Ba2Ag4Sn3As (P-4m2)

Ba2Ag4Sn3As was modelled from Ba2Ag4Sn3Bi (P-4m2) by replacing Bi by As.

We optimised the atoms and lattice with plane-wave r2SCAN in VASP, keeping the symmetry. For comparison we relaxed it with PBEsol (GPAW), the machine-learned potential PET-OMAD-S and GAM (VASP).

Computing times, on virtual CPUs of a shared AMD EPYC server
Method | k-points | One run
r2SCAN (VASP) | 6×6×3 | not given
PBEsol (GPAW) | 6×6×3 | 1.9 min on 6 CPUs
GAM (VASP) | 6×6×3 | not given
LAK (VASP) | 6×6×3 | not given
PET-OMAD-S | n/a | under 1 s on 1 CPU
One run is the wall time to compute the 10-atom cell from scratch, at fixed geometry with those k-points, plus any analysis of its bands, orbitals and charges, which differs between methods.

GAM is a nonseparable gradient functional of the Minnesota family, made for molecules, including those with transition metals. The density of states is a broadened average over interpolated bands, and can be 20% or more from the value at the Fermi level itself.

The crystal is tetragonal (P-4m2). Its primitive cell in POSCAR format:
Ba2Ag4Sn3As
1.0
4.8369 0 0
0 4.8369 0
0 0 11.1806
Ag Sn Ba As
4 3 2 1
Direct
0 0 0
0.5 0.5 0
0 0.5 0.624
0.5 0 0.376
0.5 0.5 0.5
0 0.5 0.8725
0.5 0 0.1275
0 0.5 0.2536
0.5 0 0.7464
0 0 0.5

Method | Formation energy (eV/atom) | Volume per atom (Å³) | Density of states at E_F (states/eV per atom)
r2SCAN | −0.416 | 26.16 | 0.41
PBEsol | −0.420 | 25.15 | 0.42
PET-OMAD-S | −0.404 | 25.08 | n/a
GAM | −0.124 | 28.95 | 0.57

It has no band gap in r2SCAN.

At 0 K, PET-OMAD-S finds a vibration that is very soft or unstable.